Crystal record: Pd3PtHg2Te6 (C2/m)

Pd3PtHg2Te6 was modelled from Pt2HgSe3 (P-3m1) by replacing Se by Te, then replacing 75% of the Pt by Pd in an ordered pattern.

Structure relaxed by PBEsol in the program Quantum ESPRESSO. Relaxed separately: the machine-learned potential PET-OMat-S and r2SCAN (VASP).

Computing times, on virtual CPUs of a shared server
Method | k-points | One run
PBEsol (Quantum ESPRESSO) | 5×5×6 | 2.4 min on 16 CPUs
r2SCAN (VASP) | 5×5×6 | not given
PET-OMat-S | n/a | under 1 s on 1 CPU
One run is the wall time to compute the 12-atom cell from scratch, at fixed geometry with those k-points, plus any analysis of its bands, orbitals and charges, which differs between methods.

The density of states is a broadened average over interpolated bands, and can be 20% or more from the value at the Fermi level itself.

The crystal is monoclinic (C2/m). Its primitive cell in fractional coordinates:
a, b, c = 7.902, 7.909, 5.312 Å; α, β, γ = 90.42°, 90°, 119.97°
Te 0.827 0.654 0.7427
Te 0.8283 0.1694 0.7432
Te 0.3412 0.1694 0.7432
Te 0.173 0.346 0.2573
Te 0.1717 0.8306 0.2568
Te 0.6588 0.8306 0.2568
Pd 0 0 0
Pd 0.5 0.5 0
Pd 0 0.5 0
Pt 0.5 0 0
Hg 0.3335 0.667 0.6849
Hg 0.6665 0.333 0.3151

Method | Formation energy (eV/atom) | Volume per atom (Å³) | Bulk modulus (GPa) | Density of states within 0.4 eV of E_F (states/eV per atom)
PBEsol | −0.293 | 23.97 | n/a | 0.31
PET-OMat-S | −0.345 | 25.55 | 48 | n/a
r2SCAN | n/a | 25.30 | n/a | 0.26

It has no band gap in PBEsol. In VASP, PBEsol gives a formation energy of −0.333 eV/atom.

At 0 K, PET-OMat-S finds no imaginary vibration in a supercell of 24 atoms.